Pt3NiGe4 (Pm)

The starting structure is a calculated one from the Open Quantum Materials Database.

Method
Structure relaxed by r2SCAN in our DFT code. Relaxed separately: the hybrid HSE06 (our DFT code), PBEsol (our DFT code) and the machine-learned potential PET-OMat-S.

Computing times, on virtual CPUs of a shared AMD EPYC server
Method | k-points | One run
r2SCAN (our DFT code) | 7×10×6 | 3.4 min on 1 CPU
PBEsol (our DFT code) | 7×10×6 | 2 min on 1 CPU
OFR2 (VASP) | 7×10×6 | not given
r2SCAN+rVV10 (our DFT code) | 7×10×6 | 1.7 min on 1 CPU
HSE06 (our DFT code) | 6×8×5 | 3.1 min on 6 CPUs
PET-OMat-S | n/a | under 1 s on 1 CPU
One run is the wall time to compute the 8-atom cell from scratch, at fixed geometry with those k-points, plus any analysis of its bands, orbitals and charges, which differs between methods.

The properties listed below are for a state with no moment on Ni. HSE06 tends to make a metal's bands too wide and its moments too large, so a GGA is often nearer to measurement. The density of states is a broadened average over interpolated bands, and can be 20% or more from the value at the Fermi level itself.

Properties
Property | Method and value
Formation energy (eV/atom) | r2SCAN gives −0.419, HSE06 gives −0.534, PBEsol gives −0.472, PET-OMat-S gives −0.416
Volume per atom (Å³) | r2SCAN gives 15.68, HSE06 gives 15.53, PBEsol gives 15.45, PET-OMat-S gives 16.09
Bulk modulus (GPa) | r2SCAN gives 156, PBEsol gives 163, PET-OMat-S gives 136
Density of states at E_F (states/eV per atom) | r2SCAN gives 0.29, HSE06 gives 0.24, PBEsol gives 0.30
Shear modulus (GPa) | r2SCAN gives 65, PBEsol gives 64, PET-OMat-S gives 46
Debye temperature from elasticity (K) | r2SCAN gives 304, PBEsol gives 302, PET-OMat-S gives 258
Highest phonon at Γ (cm⁻¹) | PBEsol gives 271, PET-OMat-S gives 255

It has no band gap in r2SCAN. It has none in HSE06 either.

Stability
At 0 K, PBEsol finds no imaginary vibration at the zone centre.

Structure
The crystal is monoclinic (Pm). Its primitive cell in extended XYZ format, in Å:
8
Lattice="5.6201 0 0.0054 0 3.6581 0 -0.01 0 6.1026" pbc="T T T"
Ni 5.591 0 6.101
Ge 3.875 0 1.688
Ge 0.98 0 3.79
Ge 4.59 1.829 4.859
Ge 1.67 1.829 0.624
Pt 2.793 0 5.475
Pt 5.6 1.829 2.348
Pt 2.807 1.829 3.09